Relaxed structures: La2RhCo3As4

The amount of Sc in La2RhCo3As4 was varied, by putting it in place of one La atom in cells of 40 and 20 atoms. In each cell the atoms and the lattice relaxed.

La2RhCo3As4 (P-4m2), spin-polarized, relaxed in r2SCAN:
{"group": "P-4m2", "cell": {"a": 4.25, "c": 9.49}, "sites": [["As", "1c", 0.5, 0.5, 0.5], ["As", "1d", 0, 0, 0.5], ["As", "2g", 0, 0.5, 0.8615], ["Co", "1a", 0, 0, 0], ["Co", "2g", 0, 0.5, 0.6085], ["La", "2g", 0, 0.5, 0.2552], ["Rh", "1b", 0.5, 0.5, 0]]}

Sc substituting for La in La2RhCo3As4 (P-4m2), 12.5% Sc, spin-polarized, relaxed in PBEsol:
40
Lattice="0 8.3052 0 -8.2971 0 0 4.1485 4.1526 9.4775" pbc="T T T"
Co 0 0.058 0.031
Rh -6.284 2.076 0.032
Rh -2.013 2.076 0.032
Co 0 4.095 0.031
Co -4.149 4.158 0.008
Rh -6.232 6.229 0.013
Rh -2.065 6.229 0.013
Co -4.149 8.3 0.008
As -6.259 4.131 1.341
As -2.038 4.131 1.341
As -6.259 8.327 1.341
As -2.038 8.327 1.341
La -4.149 2.076 2.407
La -4.149 6.229 2.413
La 0 6.229 2.421
Sc 0 2.076 2.494
Co -6.244 4.134 3.658
Co -2.053 4.134 3.658
Co -6.244 8.323 3.658
Co -2.053 8.323 3.658
As -2.051 2.076 4.709
As 2.051 2.076 4.709
As -4.149 4.15 4.721
As 0 4.133 4.717
As -6.227 6.229 4.725
As -2.07 6.229 4.725
As -4.149 8.308 4.721
As 0 8.325 4.717
Co -4.149 6.229 5.771
Co 0 6.229 5.815
Co -4.149 10.381 5.8
Co 0 10.381 5.797
La -2.066 4.15 7.046
La 2.066 4.15 7.046
La -2.066 8.307 7.046
La 2.066 8.307 7.046
As -4.149 6.229 8.106
As 0 6.229 8.198
As -4.149 10.381 8.162
As 0 10.381 8.161

Sc substituting for La in La2RhCo3As4 (P-4m2), 12.5% Sc, spin-polarized, relaxed in r2SCAN (doubtful):
40
Lattice="0 8.4616 0 -8.453 0 0 4.2265 4.2308 9.4502" pbc="T T T"
Co 0 0.062 0.036
Rh -6.414 2.115 0.042
Rh -2.039 2.115 0.042
Co -4.226 4.241 0.004
Co 0 4.169 0.036
Rh -6.353 6.346 0.012
Rh -2.1 6.346 0.012
Co -4.226 8.451 0.004
As -6.37 4.207 1.324
As -2.082 4.207 1.324
As -6.37 8.485 1.324
As -2.082 8.485 1.324
La -4.226 2.115 2.389
La -4.226 6.346 2.398
La 0 6.346 2.412
Sc 0 2.115 2.517
Co -6.36 4.214 3.679
Co -2.093 4.214 3.679
Co -6.36 8.478 3.679
Co -2.093 8.478 3.679
As -2.088 2.115 4.689
As 2.088 2.115 4.689
As -4.226 4.229 4.708
As 0 4.208 4.698
As -6.343 6.346 4.712
As -2.11 6.346 4.712
As -4.226 8.464 4.708
As 0 8.484 4.698
Co -4.226 6.346 5.724
Co -4.226 10.577 5.74
Co 0 10.577 5.735
Co 0 6.346 5.755
La -2.104 4.231 7.037
La 2.104 4.231 7.037
La -2.104 8.462 7.037
La 2.104 8.462 7.037
As -4.226 6.346 8.093
As -4.226 10.577 8.145
As 0 6.346 8.188
As 0 10.577 8.151

Sc substituting for La in La2RhCo3As4 (P-4m2), 25% Sc, spin-polarized, relaxed in PBEsol:
20
Lattice="-4.1308 4.1418 0 -4.1308 -4.1418 0 4.1308 0 9.4204" pbc="T T T"
Co -4.131 -4.077 0.041
Rh -6.135 -2.071 0.046
Rh -2.126 -2.071 0.046
Co -4.131 -0.065 0.041
As -6.196 0 1.34
As -2.065 0 1.34
La -4.131 2.071 2.384
Sc -4.131 -2.071 2.493
Co -6.196 0 3.621
Co -2.065 0 3.621
As -2.095 -2.071 4.666
As -4.131 -0.027 4.671
As 0 0.027 4.671
As -2.035 2.071 4.666
Co 0 -2.071 5.709
Co 0 2.071 5.788
La -2.065 0 6.997
La 2.065 0 6.997
As 0 -2.071 8.047
As 0 2.071 8.176

Sc substituting for La in La2RhCo3As4 (P-4m2), 25% Sc, spin-polarized, relaxed in r2SCAN (doubtful):
20
Lattice="-4.206 4.2138 0 -4.206 -4.2138 0 4.206 0 9.4018" pbc="T T T"
Co -4.206 -4.135 0.042
Co -4.206 -0.079 0.042
Rh -6.24 -2.107 0.054
Rh -2.172 -2.107 0.054
As -6.309 0 1.325
As -2.103 0 1.325
La -4.206 2.107 2.37
Sc -4.206 -2.107 2.521
Co -6.309 0 3.639
Co -2.103 0 3.639
As -2.136 -2.107 4.65
As -4.206 -0.03 4.655
As 0 0.03 4.655
As -2.07 2.107 4.65
Co 0 -2.107 5.664
Co 0 2.107 5.727
La -2.103 0 6.997
La 2.103 0 6.997
As 0 -2.107 8.041
As 0 2.107 8.169
